Relaxed structures: CoPt9Ni2

In CoPt9Ni2, one Ni atom in 8 was replaced by Zn or Pd. All runs used one cell of 48 atoms, in which the atoms and the lattice relaxed.

CoPt9Ni2 (P4/mmm), spin-polarized, relaxed in r2SCAN:
{"group": "P4/mmm", "cell": {"a": 3.856, "c": 11.581}, "sites": [["Co", "1a", 0, 0, 0], ["Ni", "2g", 0, 0, 0.3365], ["Pt", "1c", 0.5, 0.5, 0], ["Pt", "2e", 0, 0.5, 0.5], ["Pt", "2h", 0.5, 0.5, 0.3331], ["Pt", "4i", 0, 0.5, 0.1671]]}

Zn substituting for Ni in CoPt9Ni2 (P4/mmm), 1 in 8, spin-polarized, relaxed in r2SCAN:
{"group": "I4mm", "cell": {"a": 7.72, "c": 23.19}, "sites": [["Co", "2a", 0, 0, 0.5002], ["Co", "2a", 0, 0, 0.9996], ["Co", "4b", 0, 0.5, 0.0004], ["Ni", "2a", 0, 0, 0.1678], ["Ni", "2a", 0, 0, 0.3324], ["Ni", "2a", 0, 0, 0.6681], ["Ni", "4b", 0, 0.5, 0.1672], ["Ni", "4b", 0, 0.5, 0.3319], ["Pt", "8c", 0.2468, 0.2468, 0.3333], ["Pt", "8c", 0.2489, 0.2489, 0.1665], ["Pt", "8c", 0.2498, 0.2498, 0.0001], ["Pt", "8d", 0, 0.2489, 0.5836], ["Pt", "8d", 0, 0.249, 0.7498], ["Pt", "8d", 0, 0.2505, 0.4169], ["Pt", "8d", 0, 0.2507, 0.9167], ["Pt", "8d", 0, 0.2509, 0.0835], ["Pt", "8d", 0, 0.2522, 0.2495], ["Zn", "2a", 0, 0, 0.833]]}

Zn substituting for Ni in CoPt9Ni2 (P4/mmm), 1 in 8, spin-polarized, relaxed in PBEsol:
{"group": "I4mm", "cell": {"a": 7.658, "c": 22.992}, "sites": [["Co", "2a", 0, 0, 0.5001], ["Co", "2a", 0, 0, 0.9999], ["Co", "4b", 0, 0.5, 0.0009], ["Ni", "2a", 0, 0, 0.1667], ["Ni", "2a", 0, 0, 0.3332], ["Ni", "2a", 0, 0, 0.6668], ["Ni", "4b", 0, 0.5, 0.1659], ["Ni", "4b", 0, 0.5, 0.3333], ["Pt", "8c", 0.2486, 0.2486, 0.3334], ["Pt", "8c", 0.2497, 0.2497, 0.5001], ["Pt", "8c", 0.2499, 0.2499, 0.1665], ["Pt", "8d", 0, 0.2497, 0.5832], ["Pt", "8d", 0, 0.2498, 0.417], ["Pt", "8d", 0, 0.2499, 0.2498], ["Pt", "8d", 0, 0.25, 0.083], ["Pt", "8d", 0, 0.2511, 0.9173], ["Pt", "8d", 0, 0.2513, 0.7496], ["Zn", "2a", 0, 0, 0.8327]]}

Pd substituting for Ni in CoPt9Ni2 (P4/mmm), 1 in 8, spin-polarized, relaxed in r2SCAN:
{"group": "I4mm", "cell": {"a": 7.73, "c": 23.189}, "sites": [["Co", "2a", 0, 0, 0.5002], ["Co", "2a", 0, 0, 0], ["Co", "4b", 0, 0.5, 0.0003], ["Ni", "2a", 0, 0, 0.1674], ["Ni", "2a", 0, 0, 0.3321], ["Ni", "2a", 0, 0, 0.6679], ["Ni", "4b", 0, 0.5, 0.1679], ["Ni", "4b", 0, 0.5, 0.3317], ["Pd", "2a", 0, 0, 0.8326], ["Pt", "8c", 0.2458, 0.2458, 0.3334], ["Pt", "8c", 0.2479, 0.2479, 0.6662], ["Pt", "8c", 0.2496, 0.2496, 0.0004], ["Pt", "8d", 0, 0.2475, 0.2489], ["Pt", "8d", 0, 0.2489, 0.4173], ["Pt", "8d", 0, 0.2491, 0.0838], ["Pt", "8d", 0, 0.2509, 0.5833], ["Pt", "8d", 0, 0.2536, 0.9172], ["Pt", "8d", 0, 0.2552, 0.7494]]}

Pd substituting for Ni in CoPt9Ni2 (P4/mmm), 1 in 8, spin-polarized, relaxed in PBEsol:
{"group": "I4mm", "cell": {"a": 7.664, "c": 23.018}, "sites": [["Co", "2a", 0, 0, 0.5005], ["Co", "2a", 0, 0, 0.9999], ["Co", "4b", 0, 0.5, 0.0003], ["Ni", "2a", 0, 0, 0.1664], ["Ni", "2a", 0, 0, 0.3334], ["Ni", "2a", 0, 0, 0.667], ["Ni", "4b", 0, 0.5, 0.1663], ["Ni", "4b", 0, 0.5, 0.3331], ["Pd", "2a", 0, 0, 0.8333], ["Pt", "8c", 0.2465, 0.2465, 0.3334], ["Pt", "8c", 0.2496, 0.2496, 0.1662], ["Pt", "8c", 0.2497, 0.2497, 0.5004], ["Pt", "8d", 0, 0.2492, 0.2495], ["Pt", "8d", 0, 0.2492, 0.4175], ["Pt", "8d", 0, 0.2499, 0.083], ["Pt", "8d", 0, 0.25, 0.5832], ["Pt", "8d", 0, 0.253, 0.9179], ["Pt", "8d", 0, 0.2531, 0.7489]]}
